Computed properties of Cd2Hg2SeTe2S (Cm)

This crystal was built from Cd2Zn2SeTe3 (P3m1; itself made from CdTe by substitution) by replacing Zn by Mg, then replacing Mg by Hg, then replacing 33.3% of the Te by S in an ordered pattern.

r2SCAN: meta-GGA DFT (VASP), gave the structure
HSE06: hybrid DFT (VASP), at the r2SCAN geometry
PBEsol: plane-wave DFT (VASP), relaxed for itself

Computing times, on virtual CPUs of a shared Intel Xeon server
Method | k-points | One run
r2SCAN (VASP) | 5×5×5 | not given
r2SCAN (GPAW) | 5×5×5 | 37 min on 8 CPUs
PBEsol (VASP) | 5×5×5 | not given
HSE06 (VASP) | 3×3×3 | not given
One run is the wall time to compute the 16-atom cell from scratch, at fixed geometry with those k-points, plus any analysis of its bands, orbitals and charges, which differs between methods.

Spin-orbit coupling is left out of the properties listed below, though the crystal holds Hg and Te. The formation energy's elemental references include the S8 molecule.

Band gap (eV): r2SCAN gives 0.00, HSE06 gives 0.17, PBEsol gives 0.00
Formation energy (eV/atom): r2SCAN gives −0.411, PBEsol gives −0.299
Volume per atom (Å³): r2SCAN gives 31.30, PBEsol gives 30.46

It has no band gap in r2SCAN.

At 0 K, the machine-learned potential SevenNet-0+D3(BJ) finds a vibration that is very soft or unstable. Its r2SCAN energy of mixing from Cd2Hg2SeTe3 and Cd2Hg2SeS3 in the P3m1 structure is +7 meV/atom.

The crystal is monoclinic, Cm (No. 8), with a = 30.106 Å, b = 4.459 Å, c = 7.717 Å, β = 104.8°. Its sites are Hg 2a (0.8613, 0, 0.530), 2a (0.3786, 0, 0.038), 2a (0.6274, 0, 0.296), 2a (0.1273, 0, 0.791); Se 2a (0.1574, 0, 0.490), 2a (0.6551, 0, 0.988); Cd 2a (0.5060, 0, 0.812), 2a (0.0049, 0, 0.368), 2a (0.2490, 0, 0.570), 2a (0.7471, 0, 0.096); Te 2a (0.4068, 0, 0.723), 2a (0.9076, 0, 0.254), 2a (0.2806, 0, 0.947), 2a (0.5315, 0, 0.196); S 2a (0.7736, 0, 0.443), 2a (0.0358, 0, 0.708).